Relaxed structures: Ba3Mn2O8

One point defect at a time was put into Ba3Mn2O8: O vacancy (5-fold site); Ba vacancy (6-fold site). The perfect cell has 26 atoms. Its lattice was held, and the atoms relaxed.

Ba3Mn2O8 (R-3m), spin-polarized, relaxed in r2SCAN (VASP):
{"group": "R-3m", "cell": {"a": 5.717, "c": 21.437}, "sites": [["Ba", "3a", 0, 0, 0], ["Ba", "6c", 0, 0, 0.2068], ["Mn", "6c", 0, 0, 0.4071], ["O", "6c", 0, 0, 0.3288], ["O", "18h", 0.011, 0.5055, 0.2323]]}

A neutral O vacancy (5-fold site) in Ba3Mn2O8 (R-3m), 26-atom cell, spin-polarized, relaxed in r2SCAN (VASP):
25
Lattice="-5.7165 0 0 2.8583 -4.9507 0 -2.8583 -1.6502 14.2914" pbc="T T T"
Ba -5.619 -0.056 0.004
O -0.216 -3.176 0.05
Mn -2.91 -1.621 1.607
O -2.89 -3.231 2.151
O -4.277 -0.831 2.234
O -1.505 -0.832 2.151
Ba -0.056 -3.268 2.697
Ba -2.946 -4.9 4.517
O -0.063 -4.961 4.886
O -4.31 -2.415 4.886
O -1.57 -2.394 5.237
Mn -3.013 -1.561 5.583
Ba -5.551 -3.396 7.12
O -3.3 -4.696 7.172
O -3.558 -1.246 7.239
Mn -2.176 -5.344 8.404
O -1.031 -4.376 9.392
O -5.301 -1.87 9.392
Ba -2.573 -1.815 9.802
Ba -5.667 -3.329 11.627
O -4.211 -5.747 12.001
O -2.845 -3.381 12.001
O -1.446 -5.766 12.269
Mn -2.857 -4.952 12.68
O -5.893 -3.199 14.222

A neutral O vacancy (5-fold site) in Ba3Mn2O8 (R-3m), 26-atom cell, spin-polarized, relaxed in PBEsol (VASP):
25
Lattice="-5.6585 0 0 2.8293 -4.9004 0 -2.8293 -1.6335 14.1641" pbc="T T T"
Ba -5.543 -0.067 0.007
O -0.243 -3.126 0.065
Mn -2.879 -1.605 1.592
O -2.861 -3.213 2.132
O -1.477 -0.816 2.132
O -4.24 -0.819 2.234
Ba -0.053 -3.236 2.68
Ba -2.907 -4.856 4.468
O -0.047 -4.901 4.84
O -4.267 -2.409 4.84
O -1.526 -2.386 5.177
Mn -2.967 -1.554 5.531
Ba -5.492 -3.363 7.046
O -3.256 -4.654 7.103
O -3.532 -1.228 7.187
Mn -2.149 -5.293 8.32
O -1.028 -4.326 9.313
O -5.255 -1.847 9.313
Ba -2.552 -1.794 9.716
Ba -5.614 -3.293 11.529
O -4.182 -5.689 11.884
O -2.823 -3.335 11.884
O -1.423 -5.712 12.167
Mn -2.832 -4.899 12.574
O -5.868 -3.146 14.085

A neutral Ba vacancy (6-fold site) in Ba3Mn2O8 (R-3m), 26-atom cell, spin-polarized, relaxed in r2SCAN (VASP):
{"group": "R-3m", "cell": {"a": 5.717, "c": 42.874}, "sites": [["Ba", "3b", 0, 0, 0.5], ["Ba", "6c", 0, 0, 0.1036], ["Ba", "6c", 0, 0, 0.393], ["Mn", "6c", 0, 0, 0.204], ["Mn", "6c", 0, 0, 0.2947], ["O", "6c", 0, 0, 0.1648], ["O", "6c", 0, 0, 0.3325], ["O", "18h", 0.0112, 0.5056, 0.8841], ["O", "18h", 0.0216, 0.5108, 0.386]]}

A neutral Ba vacancy (6-fold site) in Ba3Mn2O8 (R-3m), 26-atom cell, spin-polarized, relaxed in PBEsol (VASP):
{"group": "R-3m", "cell": {"a": 5.659, "c": 42.492}, "sites": [["Ba", "3b", 0, 0, 0.5], ["Ba", "6c", 0, 0, 0.1033], ["Ba", "6c", 0, 0, 0.3928], ["Mn", "6c", 0, 0, 0.2038], ["Mn", "6c", 0, 0, 0.2946], ["O", "6c", 0, 0, 0.1644], ["O", "6c", 0, 0, 0.3327], ["O", "18h", 0.009, 0.5045, 0.884], ["O", "18h", 0.0186, 0.5093, 0.3864]]}
